Relaxed structures: Pt3S2Se2Te2

In Pt3S2Se2Te2, a fraction x of the Se atoms was replaced by O. Every composition used one cell of 9 atoms with 2 of these sites, and the atoms and the lattice relaxed.

Pt3S2Se2Te2 (Cm), relaxed in optPBE-vdW (VASP) (doubtful: it relaxed to a cell whose proportions differ from the given one's by over 8%):
{"group": "Cm", "cell": {"a": 19.868, "b": 3.814, "c": 5.438, "beta": 91.13}, "sites": [["Pt", "2a", 0.1692, 0.5, 0.017], ["Pt", "2a", 0.3349, 0, 0.993], ["Pt", "2a", 0.4957, 0.5, 0.9749], ["S", "2a", 0.2769, 0.5, 0.795], ["S", "2a", 0.3911, 0.5, 0.1915], ["Se", "2a", 0.1115, 0, 0.7651], ["Se", "2a", 0.4408, 0, 0.7164], ["Te", "2a", 0.0519, 0.5, 0.2559], ["Te", "2a", 0.228, 0, 0.2912]]}

Pt3S2SeOTe2 (Cm), relaxed in optPBE-vdW (VASP):
{"group": "Cm", "cell": {"a": 19.323, "b": 3.744, "c": 5.282, "beta": 90.44}, "sites": [["O", "2a", 0.4411, 0, 0.2054], ["Pt", "2a", 0.1687, 0.5, 0.0088], ["Pt", "2a", 0.3407, 0, 0.0041], ["Pt", "2a", 0.4913, 0.5, 0.0259], ["S", "2a", 0.2854, 0.5, 0.2274], ["S", "2a", 0.39, 0.5, 0.7776], ["Se", "2a", 0.1073, 0, 0.2664], ["Te", "2a", 0.0481, 0.5, 0.7571], ["Te", "2a", 0.2275, 0, 0.7272]]}

Pt3S2SeOTe2 (Cm), relaxed in r2SCAN (our DFT code) (doubtful: it relaxed to a cell whose proportions differ from the given one's by over 8%):
{"group": "Cm", "cell": {"a": 19.028, "b": 3.675, "c": 5.599, "beta": 90.69}, "sites": [["O", "2a", 0.4409, 0, 0.1851], ["Pt", "2a", 0.1686, 0.5, 0.0117], ["Pt", "2a", 0.3404, 0, 0.0022], ["Pt", "2a", 0.4916, 0.5, 0.0225], ["S", "2a", 0.2861, 0.5, 0.2148], ["S", "2a", 0.3896, 0.5, 0.7902], ["Se", "2a", 0.1074, 0, 0.2534], ["Te", "2a", 0.0488, 0.5, 0.7743], ["Te", "2a", 0.2265, 0, 0.7458]]}

Pt3S2O2Te2 (Cm), relaxed in optPBE-vdW (VASP):
{"group": "Cm", "cell": {"a": 18.904, "b": 3.664, "c": 4.741, "beta": 91.93}, "sites": [["O", "2a", 0.104, 0, 0.2205], ["O", "2a", 0.4529, 0, 0.245], ["Pt", "2a", 0.1606, 0.5, 0.0222], ["Pt", "2a", 0.3411, 0, 0.0346], ["Pt", "2a", 0.4989, 0.5, 0.0091], ["S", "2a", 0.2838, 0.5, 0.2792], ["S", "2a", 0.3907, 0.5, 0.7808], ["Te", "2a", 0.0468, 0.5, 0.6743], ["Te", "2a", 0.2214, 0, 0.7345]]}

Pt3S2O2Te2 (Cm), relaxed in r2SCAN (our DFT code):
{"group": "Cm", "cell": {"a": 18.596, "b": 3.614, "c": 4.831, "beta": 91.33}, "sites": [["O", "2a", 0.1036, 0, 0.2116], ["O", "2a", 0.4506, 0, 0.2302], ["Pt", "2a", 0.161, 0.5, 0.0233], ["Pt", "2a", 0.3412, 0, 0.0317], ["Pt", "2a", 0.4987, 0.5, 0.011], ["S", "2a", 0.283, 0.5, 0.2735], ["S", "2a", 0.3912, 0.5, 0.7847], ["Te", "2a", 0.0482, 0.5, 0.691], ["Te", "2a", 0.2224, 0, 0.743]]}

Pt3S2O2Te2 (Cm), relaxed in HSE06 (our DFT code) (doubtful: it relaxed to a cell whose proportions differ from the given one's by over 8%):
{"group": "Cm", "cell": {"a": 18.402, "b": 3.569, "c": 5.085, "beta": 91.55}, "sites": [["O", "2a", 0.0489, 0.5, 0.787], ["O", "2a", 0.396, 0.5, 0.8041], ["Pt", "2a", 0.0013, 0, 0.9882], ["Pt", "2a", 0.1588, 0.5, 0.9675], ["Pt", "2a", 0.3389, 0, 0.9762], ["S", "2a", 0.1099, 0, 0.2042], ["S", "2a", 0.2174, 0, 0.7365], ["Te", "2a", 0.2772, 0.5, 0.2437], ["Te", "2a", 0.4517, 0, 0.2925]]}
